Relaxed structures: Na2CdSnBr6

One point defect at a time was put into Na2CdSnBr6: Br-on-Na antisite (site 1 of 2); Br vacancy (site 2 of 2); Br interstitial. The perfect cell has 30 atoms. Its lattice was held, and the atoms relaxed.

Na2CdSnBr6 (R3), relaxed in HSE06:
{"group": "R3", "cell": {"a": 7.381, "c": 19.907}, "sites": [["Br", "9b", 0.0292, 0.3369, 0.7641], ["Br", "9b", 0.041, 0.6782, 0.2693], ["Cd", "3a", 0, 0, 0.6951], ["Na", "3a", 0, 0, 0.4962], ["Na", "3a", 0, 0, 0.9996], ["Sn", "3a", 0, 0, 0.1964]]}

A neutral Br-on-Na antisite (site 1 of 2) in Na2CdSnBr6 (R3), 30-atom cell, relaxed in HSE06:
30
Lattice="-7.3807 0 0 3.6903 -6.3918 0 0 0 19.9067" pbc="T T T"
Br -2.693 -4.005 1.239
Br -2.856 -0.753 1.214
Br -2.85 -6.383 1.355
Br 1.142 -2.725 1.373
Sn -0.123 -4.628 2.844
Na -3.992 -2.365 3.432
Br 2.197 -4.756 4.61
Br -1.161 -2.523 4.654
Br -5.103 -0.187 4.999
Cd -0.137 -0.348 6.116
Na -0.128 -4.455 6.727
Br -2.792 -4.527 7.9
Br -2.217 -0.176 7.86
Br 0.988 -2.114 8.028
Sn -3.762 -2.255 9.352
Na -0.013 -0.001 10.038
Br -1.003 -6.325 11.204
Br -1.379 -2.253 11.236
Br -4.966 -4.032 11.347
Cd -0.033 -4.185 12.635
Na -3.643 -1.889 13.224
Br 1.217 -5.894 14.447
Br 1.086 -1.934 14.395
Br -2.118 -4.03 14.459
Sn -3.549 -6.113 15.996
Na 0.208 -3.894 16.396
Br -1.204 -6.003 17.772
Br -4.634 -3.835 17.85
Br -0.986 -1.712 17.854
Cd -3.494 -1.638 18.678

A neutral Br-on-Na antisite (site 1 of 2) in Na2CdSnBr6 (R3), 30-atom cell, relaxed in PBEsol:
30
Lattice="-7.3096 0 0 3.6548 -6.3303 0 0 0 19.5895" pbc="T T T"
Br -2.636 -3.796 1.186
Br -2.728 -6.309 1.286
Br 1.245 -2.525 1.271
Br -2.729 -0.55 1.25
Sn -0.19 -4.615 2.716
Na -3.841 -2.297 3.428
Br 2.172 -4.681 4.47
Br -1.067 -2.368 4.545
Br -4.986 -0.038 4.807
Cd -0.133 -0.21 5.988
Na -0.095 -4.299 6.587
Br -2.784 -4.446 7.68
Br 1.029 -1.952 7.819
Br -2.234 -0.118 7.754
Sn -3.711 -2.161 9.219
Na 3.637 -6.305 9.863
Br -0.982 -6.282 11.032
Br -1.373 -2.265 11.043
Br -4.952 -3.995 11.145
Cd -0.019 -4.146 12.495
Na -3.641 -1.959 13.035
Br 1.205 -5.926 14.239
Br -2.16 -4.133 14.243
Br 1.003 -2.05 14.162
Sn -3.596 -6.155 15.816
Na 0.123 -3.983 16.187
Br -1.215 -6.16 17.512
Br -4.646 -3.991 17.618
Br -1.051 -1.813 17.66
Cd -3.528 -1.816 18.568

A neutral Br-on-Na antisite (site 1 of 2) in Na2CdSnBr6 (R3), 30-atom cell, relaxed in r2SCAN:
30
Lattice="-7.3262 0 0 3.6631 -6.3446 0 0 0 19.8692" pbc="T T T"
Br -2.631 -3.832 1.189
Br -2.764 -0.504 1.246
Br -2.774 -6.332 1.293
Br 1.21 -2.563 1.281
Sn -0.152 -4.605 2.801
Na -3.839 -2.285 3.404
Br 2.216 -4.638 4.555
Br -1.114 -2.347 4.636
Br -4.99 -0.095 4.89
Cd -0.12 -0.208 6.112
Na -0.094 -4.317 6.636
Br -2.734 -4.463 7.823
Br -2.245 -0.079 7.877
Br 1.01 -2.007 7.956
Sn -3.719 -2.17 9.357
Na 3.642 -6.326 9.98
Br -1.027 -6.297 11.207
Br -1.359 -2.239 11.225
Br -4.95 -4.029 11.3
Cd -0.02 -4.159 12.682
Na -3.648 -1.967 13.184
Br 1.184 -5.969 14.439
Br 1.055 -2.063 14.39
Br -2.178 -4.109 14.458
Sn -3.591 -6.173 16.041
Na 0.126 -4 16.388
Br -1.206 -6.145 17.761
Br -4.687 -3.989 17.858
Br -1.048 -1.846 17.898
Cd -3.534 -1.816 18.82

A neutral Br vacancy (site 2 of 2) in Na2CdSnBr6 (R3), 30-atom cell, spin-polarized, relaxed in HSE06:
29
Lattice="-7.3807 0 0 3.6903 -6.3918 0 0 0 19.9067" pbc="T T T"
Na -3.646 -6.34 0.006
Br -5.807 -2.116 1.297
Br -2.514 -3.947 1.356
Br -2.56 -0.043 1.407
Sn 0.027 -4.195 2.652
Na -3.571 -2.019 3.38
Br -1.379 -6.171 4.512
Br 2.332 -4.09 4.836
Br -0.991 -2.07 4.986
Cd -3.802 -6.148 5.95
Na -0.075 -4.473 6.504
Br 1.522 -6.354 7.952
Br -2.427 -5.078 7.957
Sn -3.767 -2.158 9.311
Na 3.574 -6.38 10.161
Br -1.529 -2.414 10.825
Br -4.711 -0.307 11.115
Br -4.879 -4.01 11.209
Cd -0.004 -4.309 12.722
Na -3.713 -2.184 13.297
Br 1.25 -6.252 14.576
Br -2.332 -4.396 14.619
Br 1.038 -2.212 14.608
Sn -0.015 -0.012 16.065
Na -0.019 -4.238 16.586
Br -4.84 -4.28 18.076
Br -4.959 -0.048 18.09
Br -1.296 -2.019 18.159
Cd -3.734 -2.139 19.262

A neutral Br vacancy (site 2 of 2) in Na2CdSnBr6 (R3), 30-atom cell, spin-polarized, relaxed in PBEsol (doubtful):
29
Lattice="-7.3096 0 0 3.6548 -6.3303 0 0 0 19.5895" pbc="T T T"
Na -3.609 -6.261 0.002
Br -2.483 -3.885 1.332
Br -5.77 -2.088 1.311
Br -2.556 -0.076 1.333
Sn 0.042 -4.135 2.651
Na -3.521 -1.993 3.347
Br -1.352 -6.112 4.511
Br 2.304 -4.075 4.753
Br -0.92 -2.08 4.838
Cd -3.738 -6.103 5.879
Na -0.042 -4.418 6.501
Br -2.091 -0.088 7.802
Br -2.463 -4.894 7.88
Sn -3.781 -2.202 9.133
Na -0.128 -0.075 10.088
Br -1.522 -2.541 10.755
Br -4.636 -0.224 10.913
Br -4.937 -3.99 11.007
Cd -0.043 -4.276 12.512
Na -3.692 -2.127 13.056
Br 1.223 -6.11 14.309
Br -2.298 -4.344 14.32
Br 0.936 -2.198 14.275
Sn -0.003 -0.007 15.807
Na 0.003 -4.188 16.308
Br -4.732 -4.197 17.764
Br -1.252 -1.964 17.812
Br -4.915 -0.05 17.782
Cd -3.65 -2.075 19.01

A neutral Br vacancy (site 2 of 2) in Na2CdSnBr6 (R3), 30-atom cell, spin-polarized, relaxed in r2SCAN:
29
Lattice="-7.3262 0 0 3.6631 -6.3446 0 0 0 19.8692" pbc="T T T"
Br -5.801 -2.071 1.319
Br -2.515 -3.941 1.362
Br -2.527 -0.065 1.383
Sn 0.025 -4.16 2.66
Na -3.547 -2.006 3.365
Br -1.353 -6.156 4.558
Br 2.33 -4.053 4.836
Br -1.006 -2.065 4.953
Cd -3.76 -6.114 5.966
Na -0.057 -4.416 6.513
Br 1.524 -6.334 7.943
Br -2.401 -5.003 7.979
Sn -3.792 -2.165 9.279
Na -0.115 -0.038 10.155
Br -1.533 -2.466 10.833
Br -4.672 -0.277 11.121
Br -4.88 -4.021 11.197
Cd -0.025 -4.249 12.691
Na -3.667 -2.162 13.224
Br 1.23 -6.188 14.519
Br -2.306 -4.34 14.571
Br 1.049 -2.185 14.553
Sn -0.016 -0.001 16.028
Na -0.001 -4.201 16.523
Br -4.808 -4.212 18.04
Br -4.904 -0.026 18.045
Br -1.264 -2.026 18.103
Cd -3.682 -2.091 19.274
Na -3.624 -6.286 19.82

A neutral Br interstitial in Na2CdSnBr6 (R3), 30-atom cell, spin-polarized, relaxed in HSE06:
31
Lattice="-7.3807 0 0 3.6903 -6.3918 0 0 0 19.9067" pbc="T T T"
Na -3.69 -6.018 0.061
Br 0.95 -6.026 1.175
Br -2.542 -3.475 1.23
Br -5.925 -1.908 1.244
Sn 0.114 -3.924 2.672
Na -3.699 -1.743 3.398
Br -1.494 -5.519 4.008
Br 2.125 -4.321 4.302
Br -0.784 -1.764 4.574
Br -4.347 -1.478 6.363
Na 0.209 -5.043 6.535
Cd 0.357 -0.94 6.839
Br -2.521 -4.823 7.665
Br -1.794 -0.292 8.387
Br 0.77 -2.983 8.559
Sn -3.76 -2.523 8.994
Na -0.048 -0.308 10.726
Br -4.632 -0.299 11.173
Br -1.459 -2.628 11.478
Br 2.451 -4.252 11.565
Cd -0.012 -4.556 12.593
Na -3.708 -2.221 13.307
Br 1.089 -6.19 14.586
Br -2.158 -4.404 14.577
Br 1.028 -2.22 14.595
Sn -3.673 -6.387 15.958
Na -0.014 -4.146 16.622
Br -4.771 -4.14 17.927
Br -1.377 -6.368 18.018
Br -1.267 -1.804 18.035
Cd -3.723 -2.006 19.141

A neutral Br interstitial in Na2CdSnBr6 (R3), 30-atom cell, spin-polarized, relaxed in PBEsol:
31
Lattice="-7.3096 0 0 3.6548 -6.3303 0 0 0 19.5895" pbc="T T T"
Na -3.712 -5.99 0.09
Br 0.823 -6.066 1.123
Br -2.491 -3.47 1.208
Br -5.883 -1.981 1.174
Sn 0.005 -3.906 2.676
Na -3.751 -1.756 3.34
Br -1.63 -5.497 4.014
Br 2.085 -4.418 4.221
Br -0.763 -1.778 4.461
Br -4.276 -1.556 6.215
Na 0.191 -5.007 6.435
Cd 0.44 -0.95 6.722
Br -2.416 -4.861 7.751
Br -1.765 -0.299 8.175
Br 0.78 -2.947 8.484
Sn -3.674 -2.489 8.969
Na 0.079 -0.274 10.396
Br -4.466 -0.243 10.989
Br -1.446 -2.531 11.257
Br -4.809 -4.193 11.359
Cd 0.038 -4.392 12.422
Na -3.666 -2.145 13.122
Br -2.138 -4.33 14.316
Br 0.974 -2.212 14.281
Br 1.071 -6.073 14.375
Sn -3.659 -6.277 15.705
Na -0.017 -4.064 16.375
Br -4.671 -4.071 17.611
Br -1.415 -6.277 17.697
Br -1.281 -1.739 17.735
Cd -3.707 -1.909 18.888

A neutral Br interstitial in Na2CdSnBr6 (R3), 30-atom cell, spin-polarized, relaxed in r2SCAN:
31
Lattice="-7.3262 0 0 3.6631 -6.3446 0 0 0 19.8692" pbc="T T T"
Na -3.7 -6.023 0.008
Br 0.924 -6.095 1.178
Br -2.541 -3.544 1.227
Br -5.909 -1.929 1.236
Sn 0.052 -3.953 2.678
Na -3.711 -1.805 3.398
Br -1.557 -5.557 4.029
Br 2.103 -4.391 4.285
Br -0.8 -1.844 4.579
Br -4.287 -1.546 6.323
Na 0.197 -4.987 6.5
Cd 0.401 -0.917 6.801
Br -2.423 -4.819 7.763
Br -1.787 -0.234 8.306
Br 0.763 -2.92 8.591
Sn -3.709 -2.466 9.032
Na 0.04 -0.258 10.544
Br -4.539 -0.217 11.159
Br -4.83 -4.218 11.537
Br -1.414 -2.497 11.472
Cd 0.031 -4.409 12.622
Na -3.678 -2.149 13.255
Br 1.036 -2.21 14.54
Br 1.056 -6.122 14.587
Br -2.175 -4.307 14.556
Sn -3.661 -6.304 15.924
Na -0.029 -4.09 16.586
Br -4.759 -4.086 17.895
Br -1.38 -6.284 17.973
Br -1.274 -1.801 18.001
Cd -3.714 -1.952 19.162
